Relaxed structures: MgZn3Se3Te

Films of MgZn3Se3Te with (11-20) faces were cut to different thicknesses. Each has the bulk's composition, and bare surfaces. Indices refer to the conventional cell of the ordered crystal (R3m). The in-plane lattice was held at the bulk's, and all atoms relaxed.

MgZn3Se3Te (R3m), relaxed in HSE06:
{"group": "R3m", "cell": {"a": 4.157, "c": 40.828}, "sites": [["Mg", "3a", 0, 0, 0.7458], ["Se", "3a", 0, 0, 0.0577], ["Se", "3a", 0, 0, 0.3119], ["Se", "3a", 0, 0, 0.5661], ["Te", "3a", 0, 0, 0.8143], ["Zn", "3a", 0, 0, 0.2512], ["Zn", "3a", 0, 0, 0.5058], ["Zn", "3a", 0, 0, 0.9971]]}

The (11-20) surface of MgZn3Se3Te (R3m), 4.1 Å film, relaxed in HSE06:
16
Lattice="13.8328 0.0008 0 -1.248 7.0863 0 0 0 15.0572" pbc="T T F"
Te 5.483 1.404 6.203
Se 1.681 4.2 6.24
Se 11.839 5.743 6.531
Se 8.118 7.077 6.504
Zn -0.505 3.967 7.163
Zn 9.614 5.381 7.314
Zn 5.897 6.765 7.312
Mg 2.571 6.212 7.502
Mg 3.195 2.669 7.556
Zn 10.238 1.838 7.743
Zn 6.521 3.221 7.746
Zn 0.119 0.424 7.895
Se 12.463 2.2 8.526
Se 8.742 3.534 8.553
Se 2.305 0.657 8.818
Te 4.859 4.947 8.854

The (11-20) surface of MgZn3Se3Te (R3m), 4.1 Å film, relaxed in PBEsol:
16
Lattice="13.7056 0.0031 0 -1.2354 7.0145 0 0 0 15.0572" pbc="T T F"
Te 5.447 1.389 6.199
Se 1.651 4.157 6.213
Se 11.73 5.688 6.53
Se 8.046 7.003 6.499
Zn -0.5 3.924 7.168
Zn 9.527 5.327 7.326
Zn 5.846 6.694 7.317
Mg 2.547 6.161 7.491
Mg 3.165 2.654 7.566
Zn 10.145 1.82 7.732
Zn 6.463 3.187 7.74
Zn 0.117 0.417 7.89
Se 12.347 2.181 8.527
Se 8.664 3.496 8.558
Se 2.268 0.65 8.844
Te 4.829 4.897 8.858

The (11-20) surface of MgZn3Se3Te (R3m), 4.1 Å film, relaxed in r2SCAN:
16
Lattice="13.7687 0.0001 0 -1.2426 7.0555 0 0 0 15.0572" pbc="T T F"
Te 5.469 1.405 6.198
Se 1.662 4.177 6.238
Se 11.781 5.714 6.542
Se 8.08 7.039 6.513
Zn -0.505 3.948 7.167
Zn 9.57 5.356 7.325
Zn 5.869 6.742 7.316
Mg 2.562 6.188 7.495
Mg 3.183 2.66 7.562
Zn 10.191 1.828 7.733
Zn 6.49 3.214 7.741
Zn 0.116 0.421 7.89
Se 12.402 2.186 8.515
Se 8.702 3.511 8.544
Se 2.284 0.649 8.82
Te 4.848 4.933 8.859

The (11-20) surface of MgZn3Se3Te (R3m), 6.2 Å film, relaxed in HSE06:
24
Lattice="13.8328 0.0008 0 -1.248 7.0863 0 0 0 17.1145" pbc="T T F"
Te 5.764 2.235 6.172
Se 1.679 3.965 6.331
Se 9.568 0.396 6.43
Se 11.901 5.713 6.448
Zn 7.217 0.218 6.836
Mg 3.097 1.94 6.762
Zn -0.621 3.761 6.949
Zn 9.571 5.508 6.985
Se 2.304 0.33 8.557
Zn 10.043 1.586 8.557
Se 12.495 2.068 8.557
Zn 6.335 3.292 8.557
Se 8.811 3.801 8.557
Mg 2.244 5.131 8.557
Te 5.021 5.598 8.557
Zn 12.432 6.909 8.557
Zn 9.571 5.508 10.13
Zn -0.621 3.761 10.166
Zn 7.217 0.218 10.279
Mg 3.097 1.94 10.353
Se 9.568 0.396 10.684
Se 11.901 5.713 10.666
Se 1.679 3.965 10.783
Te 5.764 2.235 10.942

The (11-20) surface of MgZn3Se3Te (R3m), 6.2 Å film, relaxed in PBEsol:
24
Lattice="13.7056 0.0031 0 -1.2354 7.0145 0 0 0 17.1145" pbc="T T F"
Te 5.744 2.221 6.184
Se 1.645 3.942 6.312
Se 9.489 0.398 6.442
Se 11.791 5.662 6.459
Mg 3.075 1.929 6.775
Zn 7.164 0.223 6.892
Zn -0.615 3.732 6.999
Zn 9.49 5.465 7.042
Se 2.253 0.324 8.557
Zn 9.942 1.558 8.557
Se 12.369 2.033 8.557
Zn 6.281 3.235 8.557
Se 8.726 3.744 8.557
Mg 2.201 5.063 8.557
Te 4.978 5.518 8.557
Zn 12.299 6.826 8.557
Zn -0.615 3.732 10.115
Zn 9.49 5.465 10.072
Zn 7.164 0.223 10.223
Mg 3.075 1.929 10.339
Se 9.489 0.398 10.673
Se 11.791 5.662 10.656
Se 1.645 3.942 10.802
Te 5.744 2.221 10.93

The (11-20) surface of MgZn3Se3Te (R3m), 6.2 Å film, relaxed in r2SCAN:
24
Lattice="13.7687 0.0001 0 -1.2426 7.0555 0 0 0 17.1145" pbc="T T F"
Te 5.753 2.225 6.175
Se 1.657 3.949 6.332
Se 9.529 0.392 6.44
Se 11.842 5.686 6.459
Mg 3.08 1.929 6.756
Zn 7.195 0.225 6.864
Zn -0.621 3.752 6.977
Zn 9.529 5.491 7.018
Se 2.282 0.332 8.557
Zn 9.995 1.574 8.557
Se 12.432 2.052 8.557
Zn 6.307 3.267 8.557
Se 8.77 3.774 8.557
Mg 2.226 5.11 8.557
Te 5.004 5.568 8.557
Zn 12.366 6.874 8.557
Zn -0.621 3.752 10.137
Zn 9.529 5.491 10.097
Zn 7.195 0.225 10.251
Mg 3.08 1.929 10.358
Se 9.529 0.392 10.675
Se 11.842 5.686 10.656
Se 1.657 3.949 10.783
Te 5.753 2.225 10.94

The (11-20) surface of MgZn3Se3Te (R3m), 8.2 Å film, relaxed in HSE06:
32
Lattice="13.8328 0.0008 0 -1.248 7.0863 0 0 0 19.1717" pbc="T T F"
Te 5.781 2.221 6.043
Se 1.653 3.956 6.272
Se 9.578 0.396 6.424
Se 11.906 5.712 6.451
Zn 7.231 0.269 6.901
Mg 3.156 2.032 6.866
Zn -0.607 3.789 7.05
Zn 9.603 5.556 7.104
Zn 6.405 3.384 8.318
Mg 2.277 5.218 8.38
Zn 10.059 1.652 8.461
Zn 12.464 6.994 8.452
Se 2.321 0.386 8.599
Se 12.505 2.109 8.639
Se 8.84 3.844 8.627
Te 5.048 5.637 8.595
Se 9.464 0.3 10.545
Se 11.881 5.653 10.533
Te 5.672 2.094 10.577
Se 1.697 3.929 10.572
Zn 13.088 3.45 10.72
Zn 9.435 5.195 10.711
Mg 2.901 1.674 10.792
Zn 5.781 6.927 10.854
Zn 0.017 0.246 12.121
Zn 10.227 2.013 12.067
Zn 6.607 3.812 12.271
Mg 2.532 5.575 12.306
Se 12.53 2.169 12.721
Se 8.954 3.939 12.748
Se 2.277 0.413 12.899
Te 5.157 5.765 13.129

The (11-20) surface of MgZn3Se3Te (R3m), 8.2 Å film, relaxed in PBEsol:
32
Lattice="13.7056 0.0031 0 -1.2354 7.0145 0 0 0 19.1717" pbc="T T F"
Te 5.763 2.204 6.062
Se 1.615 3.924 6.249
Se 9.5 0.397 6.45
Se 11.796 5.66 6.478
Mg 3.142 2.034 6.912
Zn 7.182 0.278 6.968
Zn -0.599 3.757 7.1
Zn 9.523 5.513 7.168
Zn 6.353 3.333 8.329
Mg 2.242 5.165 8.363
Zn 9.961 1.627 8.481
Zn 12.333 6.915 8.474
Se 2.274 0.387 8.623
Se 8.757 3.795 8.645
Te 5.011 5.566 8.616
Se 12.38 2.081 8.65
Se 9.375 0.288 10.527
Se 1.656 3.894 10.548
Se 11.763 5.588 10.521
Te 5.628 2.058 10.556
Zn 12.951 3.407 10.697
Zn 9.343 5.135 10.691
Mg 2.86 1.658 10.809
Zn 5.735 6.841 10.843
Zn 10.141 2.005 12.004
Zn 0.019 0.25 12.072
Zn 6.564 3.785 12.203
Mg 2.524 5.542 12.26
Se 12.414 2.153 12.694
Se 8.883 3.904 12.722
Se 2.233 0.417 12.923
Te 5.145 5.711 13.11

The (11-20) surface of MgZn3Se3Te (R3m), 8.2 Å film, relaxed in r2SCAN:
32
Lattice="13.7687 0.0001 0 -1.2426 7.0555 0 0 0 19.1717" pbc="T T F"
Te 5.773 2.214 6.05
Se 1.63 3.939 6.274
Se 9.542 0.395 6.443
Se 11.847 5.687 6.47
Zn 7.211 0.279 6.93
Mg 3.139 2.019 6.858
Zn -0.608 3.779 7.075
Zn 9.561 5.54 7.138
Zn 6.377 3.359 8.326
Mg 2.259 5.195 8.381
Zn 10.011 1.639 8.476
Zn 12.398 6.959 8.464
Se 2.3 0.388 8.599
Se 12.443 2.097 8.642
Se 8.8 3.821 8.63
Te 5.032 5.609 8.595
Se 9.421 0.293 10.541
Se 11.822 5.624 10.53
Te 5.654 2.081 10.577
Se 1.678 3.915 10.573
Zn 13.019 3.431 10.707
Zn 9.39 5.167 10.696
Mg 2.88 1.667 10.79
Zn 5.756 6.887 10.845
Zn 10.182 2.012 12.034
Zn 0.013 0.251 12.097
Zn 6.59 3.807 12.242
Mg 2.517 5.547 12.314
Se 12.468 2.159 12.702
Se 8.921 3.923 12.729
Se 2.251 0.411 12.898
Te 5.152 5.741 13.122

The (11-20) surface of MgZn3Se3Te (R3m), 10.3 Å film, relaxed in HSE06:
40
Lattice="13.8328 0.0008 0 -1.248 7.0863 0 0 0 21.2289" pbc="T T F"
Te 5.803 2.283 6.037
Se 1.666 3.981 6.283
Se 9.621 0.449 6.45
Se 11.919 5.734 6.484
Zn 7.262 0.316 6.814
Mg 3.164 2.035 6.79
Zn -0.595 3.8 7.037
Zn 9.611 5.579 7.093
Zn 6.407 3.406 8.355
Mg 2.285 5.216 8.421
Se 2.316 0.379 8.504
Zn 10.072 1.662 8.535
Te 5.053 5.662 8.459
Zn 12.457 6.986 8.52
Se 12.515 2.115 8.621
Se 8.847 3.857 8.603
Se 9.503 0.352 10.614
Mg 2.923 1.683 10.614
Te 5.693 2.153 10.614
Zn 13.086 3.483 10.614
Se 1.699 3.95 10.614
Zn 9.425 5.214 10.614
Se 11.887 5.693 10.614
Zn 5.816 6.985 10.614
Se 12.515 2.115 12.608
Se 8.847 3.857 12.625
Se 2.316 0.379 12.725
Zn 10.072 1.662 12.694
Zn 12.457 6.986 12.709
Mg 2.285 5.216 12.808
Te 5.053 5.662 12.77
Zn 6.407 3.406 12.874
Zn 9.611 5.579 14.136
Zn -0.595 3.8 14.192
Zn 7.262 0.316 14.415
Mg 3.164 2.035 14.439
Se 11.919 5.734 14.745
Se 9.621 0.449 14.779
Se 1.666 3.981 14.946
Te 5.803 2.283 15.192

The (11-20) surface of MgZn3Se3Te (R3m), 10.3 Å film, relaxed in PBEsol:
40
Lattice="13.7056 0.0031 0 -1.2354 7.0145 0 0 0 21.2289" pbc="T T F"
Te 5.791 2.275 6.071
Se 1.629 3.955 6.272
Se 9.548 0.452 6.49
Se 11.808 5.678 6.519
Mg 3.152 2.036 6.827
Zn 7.215 0.327 6.891
Zn -0.586 3.767 7.102
Zn 9.53 5.533 7.17
Zn 6.357 3.359 8.382
Mg 2.252 5.158 8.423
Se 2.265 0.376 8.51
Te 5.017 5.594 8.484
Zn 12.322 6.908 8.546
Zn 9.975 1.64 8.565
Se 12.392 2.087 8.648
Se 8.766 3.807 8.636
Se 9.415 0.344 10.614
Mg 2.888 1.659 10.614
Te 5.652 2.124 10.614
Zn 12.957 3.449 10.614
Se 1.665 3.915 10.614
Zn 9.338 5.161 10.614
Se 11.771 5.634 10.614
Zn 5.767 6.907 10.614
Se 12.392 2.087 12.581
Se 8.766 3.807 12.593
Se 2.265 0.376 12.719
Zn 9.975 1.64 12.664
Te 5.017 5.594 12.744
Zn 12.322 6.908 12.683
Zn 6.357 3.359 12.847
Mg 2.252 5.158 12.806
Zn -0.586 3.767 14.127
Zn 9.53 5.533 14.058
Zn 7.215 0.327 14.338
Mg 3.152 2.036 14.402
Se 9.548 0.452 14.739
Se 11.808 5.678 14.71
Se 1.629 3.955 14.957
Te 5.791 2.275 15.158

The (11-20) surface of MgZn3Se3Te (R3m), 10.3 Å film, relaxed in r2SCAN:
40
Lattice="13.7687 0.0001 0 -1.2426 7.0555 0 0 0 21.2289" pbc="T T F"
Te 5.795 2.275 6.049
Se 1.643 3.962 6.286
Se 9.586 0.448 6.475
Se 11.859 5.706 6.507
Mg 3.148 2.022 6.786
Zn 7.242 0.326 6.851
Zn -0.595 3.789 7.07
Zn 9.568 5.562 7.135
Zn 6.382 3.383 8.366
Mg 2.268 5.193 8.422
Se 2.293 0.38 8.506
Te 5.038 5.634 8.466
Zn 12.39 6.952 8.533
Zn 10.025 1.652 8.552
Se 12.454 2.103 8.634
Se 8.808 3.835 8.617
Se 9.461 0.346 10.614
Mg 2.901 1.676 10.614
Te 5.673 2.138 10.614
Zn 13.021 3.469 10.614
Se 1.682 3.938 10.614
Zn 9.38 5.189 10.614
Se 11.829 5.667 10.614
Zn 5.792 6.949 10.614
Se 12.454 2.103 12.595
Se 8.808 3.835 12.612
Se 2.293 0.38 12.723
Zn 10.025 1.652 12.677
Zn 12.39 6.952 12.696
Mg 2.268 5.193 12.806
Te 5.038 5.634 12.763
Zn 6.382 3.383 12.863
Zn 9.568 5.562 14.094
Zn -0.595 3.789 14.159
Zn 7.242 0.326 14.378
Mg 3.148 2.022 14.443
Se 11.859 5.706 14.722
Se 9.586 0.448 14.754
Se 1.643 3.962 14.943
Te 5.795 2.275 15.179
